Triclinic In2Sb2Se3Te3 from first principles

The starting structure is that of Sb2Te3 (R-3m), with 1/2 of the Sb replaced by In and 1/2 of the Te replaced by Se in one ordered arrangement.

Structure relaxed by rVV10 in our DFT code. Also run on that structure: the hybrid HSE06+D3(BJ) (our DFT code) and the hybrid HISS (our DFT code).

Computing times, on virtual CPUs of a shared AMD EPYC server
Method | k-points | One run
rVV10 (our DFT code) | 8×5×4 | 1.9 min on 2 CPUs
r2SCAN+D3(BJ) (VASP) | 8×5×4 | not given
TM (VASP) | 8×5×4 | not given
HISS (our DFT code) | 8×5×4 | 2.4 min on 12 CPUs
HSE06+D3(BJ) (our DFT code) | 8×5×4 | 2.5 min on 12 CPUs
One run is the wall time to compute the 10-atom cell from scratch, at fixed geometry with those k-points, plus any analysis of its bands, orbitals and charges, which differs between methods.

The relaxed crystal lies within 0.1 Å of the higher symmetry Pm. In a test of crystals so near a higher symmetry, about one in twenty had stopped over 1 meV per atom short of its minimum. HSE06+D3(BJ) tends to make a metal's bands too wide and its moments too large, so a GGA is often nearer to measurement. HISS tends to make a metal's bands too wide and its moments too large, so a GGA is often nearer to measurement. HISS is a doubly range-separated hybrid on PBE, with exact exchange only at middle range. The density of states is a broadened average over interpolated bands, and can be 20% or more from the value at the Fermi level itself. The geometry comes from the rVV10 functional, which tends to make lattice constants too large, by up to about 3%.

Property | Method and value
Formation energy (eV/atom) | rVV10 gives −0.267
Volume per atom (Å³) | rVV10 gives 30.31
Density of states at E_F (states/eV per atom) | rVV10 gives 0.28, HSE06+D3(BJ) gives 0.18, HISS gives 0.16

It has no band gap in rVV10, and the states at the Fermi level are mainly Te p and Se p. It has none in HISS or HSE06+D3(BJ) either.

The crystal is triclinic (P1). Its primitive cell in extended XYZ format, in Å:
10
Lattice="-0.0009 4.2091 -0.0003 -7.3246 0.0016 -0.0045 -2.4365 -0.0001 9.8287" pbc="T T T"
Se -7.316 4.205 6.489
Se -2.498 0.01 9.803
Se -6.189 2.106 9.796
In -8.428 2.098 7.934
In -1.162 2.104 1.724
Sb -4.946 0.001 7.966
Sb -4.895 0.002 1.914
Te -2.397 4.209 3.426
Te -6.15 2.107 3.618
Te -3.603 2.106 6.28